Relaxed structures: CoPtNi4Cu2

Hydrostatic pressure was applied to CoPtNi4Cu2. The atoms and the lattice relaxed at each pressure.

CoPtNi4Cu2 (P3m1), spin-polarized, relaxed in PBEsol (VASP):
{"group": "P3m1", "cell": {"a": 2.549, "c": 32.626}, "sites": [["Co", "1a", 0, 0, 0.5993], ["Co", "1a", 0, 0, 0.8421], ["Cu", "1c", "2/3", "1/3", 0.0219], ["Cu", "1c", "2/3", "1/3", 0.2792], ["Cu", "1c", "2/3", "1/3", 0.5367], ["Cu", "1c", "2/3", "1/3", 0.7795], ["Ni", "1a", 0, 0, 0.2175], ["Ni", "1a", 0, 0, 0.4747], ["Ni", "1a", 0, 0, 0.7177], ["Ni", "1a", 0, 0, 0.9604], ["Ni", "1c", "2/3", "1/3", 0.1584], ["Ni", "1c", "2/3", "1/3", 0.4156], ["Ni", "1c", "2/3", "1/3", 0.6576], ["Ni", "1c", "2/3", "1/3", 0.9004], ["Pt", "1a", 0, 0, 0.0908], ["Pt", "1a", 0, 0, 0.3481]]}

CoPtNi4Cu2 (P3m1), at 2.5 GPa, spin-polarized, relaxed in PBEsol (VASP):
{"group": "P3m1", "cell": {"a": 2.54, "c": 32.49}, "sites": [["Co", "1a", 0, 0, 0.5993], ["Co", "1a", 0, 0, 0.842], ["Cu", "1c", "2/3", "1/3", 0.0218], ["Cu", "1c", "2/3", "1/3", 0.2792], ["Cu", "1c", "2/3", "1/3", 0.5368], ["Cu", "1c", "2/3", "1/3", 0.7795], ["Ni", "1a", 0, 0, 0.2175], ["Ni", "1a", 0, 0, 0.4749], ["Ni", "1a", 0, 0, 0.7177], ["Ni", "1a", 0, 0, 0.9603], ["Ni", "1c", "2/3", "1/3", 0.1584], ["Ni", "1c", "2/3", "1/3", 0.4157], ["Ni", "1c", "2/3", "1/3", 0.6576], ["Ni", "1c", "2/3", "1/3", 0.9004], ["Pt", "1a", 0, 0, 0.0907], ["Pt", "1a", 0, 0, 0.3481]]}

CoPtNi4Cu2 (P3m1), at 5 GPa, spin-polarized, relaxed in PBEsol (VASP):
{"group": "P3m1", "cell": {"a": 2.531, "c": 32.361}, "sites": [["Co", "1a", 0, 0, 0.5992], ["Co", "1a", 0, 0, 0.8419], ["Cu", "1c", "2/3", "1/3", 0.0217], ["Cu", "1c", "2/3", "1/3", 0.2792], ["Cu", "1c", "2/3", "1/3", 0.5369], ["Cu", "1c", "2/3", "1/3", 0.7794], ["Ni", "1a", 0, 0, 0.2176], ["Ni", "1a", 0, 0, 0.475], ["Ni", "1a", 0, 0, 0.7177], ["Ni", "1a", 0, 0, 0.9603], ["Ni", "1c", "2/3", "1/3", 0.1584], ["Ni", "1c", "2/3", "1/3", 0.4158], ["Ni", "1c", "2/3", "1/3", 0.6577], ["Ni", "1c", "2/3", "1/3", 0.9003], ["Pt", "1a", 0, 0, 0.0907], ["Pt", "1a", 0, 0, 0.3481]]}

CoPtNi4Cu2 (P3m1), at 7.5 GPa, spin-polarized, relaxed in PBEsol (VASP):
{"group": "P3m1", "cell": {"a": 2.523, "c": 32.238}, "sites": [["Co", "1a", 0, 0, 0.5992], ["Co", "1a", 0, 0, 0.8418], ["Cu", "1c", "2/3", "1/3", 0.0217], ["Cu", "1c", "2/3", "1/3", 0.2792], ["Cu", "1c", "2/3", "1/3", 0.5369], ["Cu", "1c", "2/3", "1/3", 0.7794], ["Ni", "1a", 0, 0, 0.2176], ["Ni", "1a", 0, 0, 0.4751], ["Ni", "1a", 0, 0, 0.7178], ["Ni", "1a", 0, 0, 0.9602], ["Ni", "1c", "2/3", "1/3", 0.1584], ["Ni", "1c", "2/3", "1/3", 0.4159], ["Ni", "1c", "2/3", "1/3", 0.6577], ["Ni", "1c", "2/3", "1/3", 0.9003], ["Pt", "1a", 0, 0, 0.0906], ["Pt", "1a", 0, 0, 0.3481]]}
